Relaxed structures: CaInVF6

One point defect at a time was put into CaInVF6: F vacancy; F interstitial; Ne interstitial. The perfect cell has 27 atoms. Its lattice was held, and the atoms relaxed.

CaInVF6 (P312), spin-polarized, relaxed in PBEsol:
{"group": "P312", "cell": {"a": 5.663, "c": 5.655}, "sites": [["Ca", "1a", 0, 0, 0], ["F", "6l", 0.3739, 0.058, 0.8078], ["In", "1d", "1/3", "2/3", 0.5], ["V", "1e", "2/3", "1/3", 0]]}

CaInVF6 (P312), spin-polarized, relaxed in r2SCAN:
{"group": "P312", "cell": {"a": 5.702, "c": 5.657}, "sites": [["Ca", "1a", 0, 0, 0], ["F", "6l", 0.3737, 0.0578, 0.8092], ["In", "1d", "1/3", "2/3", 0.5], ["V", "1e", "2/3", "1/3", 0]]}

A neutral F vacancy in CaInVF6 (P312), 27-atom cell, spin-polarized, relaxed in PBEsol:
26
Lattice="5.6625 0 5.6551 -2.8313 4.9039 5.6551 -2.8313 -4.9039 5.6551" pbc="T T T"
F -0.57 -1.735 4.365
F -1.218 1.528 4.713
V -2.865 1.676 5.761
Ca -0.25 -0.111 5.853
F -1.541 -3.151 6.507
F 0.945 -1.831 6.537
F 1.203 1.329 6.689
F -2.086 3.096 6.821
F -2.094 0.255 6.938
F 3.847 0.313 6.871
In 2.835 -1.597 8.362
In 0.381 3.171 8.361
In -2.946 -1.626 8.653
F -3.771 0.274 10.031
F -1.15 1.439 10.041
F 1.518 -3.542 10.218
F -0.651 -1.859 10.238
F 2.145 3.138 10.245
F 1.96 0.299 10.33
V -2.771 1.663 11.079
Ca -0.015 0.007 11.319
Ca -5.565 0.019 11.36
V 0.109 -3.206 11.454
F -2.05 0.256 12.217
F 1.112 1.638 12.418
F 0.211 -1.73 12.74

A neutral F interstitial in CaInVF6 (P312), 27-atom cell, spin-polarized, relaxed in PBEsol:
28
Lattice="5.6625 0 5.6551 -2.8313 4.9039 5.6551 -2.8313 -4.9039 5.6551" pbc="T T T"
Ca 0.021 -0.092 0.689
F 0.532 -0.319 2.818
F -1.319 1.642 4.226
F -0.956 -1.999 4.452
F 2.362 0.213 4.663
Ca 0.08 0.011 4.948
V -0.094 -3.227 5.646
V 2.889 1.624 5.804
F -1.887 0.119 6.229
F 0.718 -1.698 6.37
F 1.131 1.506 6.421
F -1.844 2.735 6.628
F -1.588 -3.094 6.84
F 3.571 0.304 7.065
In -2.832 -1.443 8.431
In 2.655 -1.747 8.516
In -0.121 3.328 8.473
F 1.81 0.422 10.032
F -1.423 1.383 10.118
F -0.483 -1.88 10.2
F 2.083 3.154 10.526
F -3.843 0.21 10.577
F 1.775 -3.347 10.718
V 2.859 1.572 11.142
Ca -0.057 0.021 11.301
F 1.377 1.341 12.402
F -1.919 0.524 12.484
F 0.53 -1.796 12.57

A neutral F interstitial in CaInVF6 (P312), 27-atom cell, spin-polarized, relaxed in r2SCAN:
28
Lattice="5.7018 0 5.6575 -2.8509 4.9379 5.6575 -2.8509 -4.9379 5.6575" pbc="T T T"
Ca 0.01 -0.11 0.69
F 0.568 -0.339 2.819
F -1.335 1.651 4.212
F -0.953 -2.012 4.444
F 2.397 0.223 4.664
Ca 0.091 0.029 4.949
V -0.114 -3.238 5.648
V 2.922 1.641 5.809
F -1.896 0.104 6.205
F 0.738 -1.698 6.336
F 1.15 1.535 6.396
F -1.856 2.732 6.632
F -1.595 -3.124 6.852
F 3.595 0.313 7.084
In -2.885 -1.437 8.423
In 2.643 -1.738 8.531
In -0.137 3.359 8.477
F 1.816 0.422 10.031
F -1.474 1.374 10.113
F -0.44 -1.891 10.196
F -3.873 0.193 10.618
F 2.087 3.157 10.558
F 1.803 -3.365 10.748
V 2.881 1.569 11.145
Ca -0.074 0.031 11.306
F 1.407 1.31 12.415
F -1.937 0.572 12.498
F 0.533 -1.801 12.58

A neutral Ne interstitial in CaInVF6 (P312), 27-atom cell, spin-polarized, relaxed in PBEsol:
{"group": "R32", "cell": {"a": 9.808, "c": 16.965}, "sites": [["Ca", "3a", 0, 0, 0], ["Ca", "6c", 0, 0, 0.3314], ["F", "18f", 0.0831, 0.8517, 0.396], ["F", "18f", 0.0845, 0.8557, 0.0631], ["F", "18f", 0.0877, 0.8602, 0.7329], ["In", "9e", 0, 0.3492, 0.5], ["Ne", "3b", 0, 0, 0.5], ["V", "9d", 0, 0.6662, 0]]}

A neutral Ne interstitial in CaInVF6 (P312), 27-atom cell, spin-polarized, relaxed in r2SCAN:
{"group": "R32", "cell": {"a": 9.876, "c": 16.972}, "sites": [["Ca", "3a", 0, 0, 0], ["Ca", "6c", 0, 0, 0.3325], ["F", "18f", 0.0819, 0.8506, 0.3961], ["F", "18f", 0.0838, 0.8555, 0.063], ["F", "18f", 0.0878, 0.8607, 0.7324], ["In", "9e", 0, 0.3505, 0.5], ["Ne", "3b", 0, 0, 0.5], ["V", "9d", 0, 0.6666, 0]]}
